Relaxed structures: Ca3Au

Films of Ca3Au with (100) faces were cut to different thicknesses. Each has the bulk's composition, and bare surfaces. The in-plane lattice was held at the bulk's, and all atoms relaxed.

Ca3Au (Pnma), relaxed in PBEsol (Quantum ESPRESSO):
{"group": "Pnma", "cell": {"a": 7.761, "b": 9.737, "c": 6.663}, "sites": [["Au", "4c", 0.1222, 0.75, 0.4504], ["Ca", "4c", 0.036, 0.25, 0.1405], ["Ca", "8d", 0.1743, 0.0635, 0.6611]]}

The (100) surface of Ca3Au (Pnma), 3.9 Å film, relaxed in PBEsol (Quantum ESPRESSO):
8
Lattice="9.7373 0 0 0 6.6627 0 0 0 15.7067" pbc="T T F"
Ca 0.023 3.331 6.181
Ca 4.846 3.331 6.181
Ca 7.303 0.007 7.837
Au 7.303 3.326 7.826
Au 2.434 3.336 7.881
Ca 2.434 6.656 7.869
Ca 4.891 3.331 9.526
Ca 9.715 3.331 9.526

The (100) surface of Ca3Au (Pnma), 7.8 Å film, relaxed in PBEsol (Quantum ESPRESSO):
16
Lattice="9.7373 0 0 0 6.6627 0 0 0 19.5909" pbc="T T F"
Ca 0 3.748 6.747
Ca 4.869 3.748 6.747
Ca 7.303 0.146 7.711
Ca 2.434 0.687 7.711
Au 2.434 3.559 8.665
Au 7.303 3.936 8.665
Ca 5.093 2.082 9.795
Ca 9.513 2.082 9.795
Ca 0.225 5.413 9.795
Ca 4.644 5.413 9.795
Au 7.303 0.228 10.925
Au 2.434 0.604 10.925
Ca 2.434 3.477 11.88
Ca 7.303 4.018 11.88
Ca 0 0.416 12.844
Ca 4.869 0.416 12.844

The (100) surface of Ca3Au (Pnma), 11.7 Å film, relaxed in PBEsol (Quantum ESPRESSO):
24
Lattice="9.7373 0 0 0 6.6627 0 0 0 23.475" pbc="T T F"
Ca 0.393 3.998 6.532
Ca 4.476 3.998 6.532
Au 7.303 3.283 7.371
Ca 2.434 0.759 7.645
Ca 7.303 6.191 7.91
Au 2.434 3.645 8.65
Ca 5.47 2.333 9.461
Ca 9.136 2.333 9.461
Ca 0.599 5.589 10.366
Ca 4.269 5.589 10.366
Au 7.303 0.289 10.775
Ca 2.434 2.355 11.36
Ca 7.303 4.308 12.115
Au 2.434 6.374 12.7
Ca 5.468 1.073 13.109
Ca 9.138 1.073 13.109
Ca 0.601 4.33 14.014
Ca 4.268 4.33 14.014
Au 7.303 3.018 14.825
Ca 2.434 0.472 15.565
Ca 7.303 5.904 15.83
Au 2.434 3.38 16.104
Ca 5.262 2.664 16.943
Ca 9.344 2.664 16.943
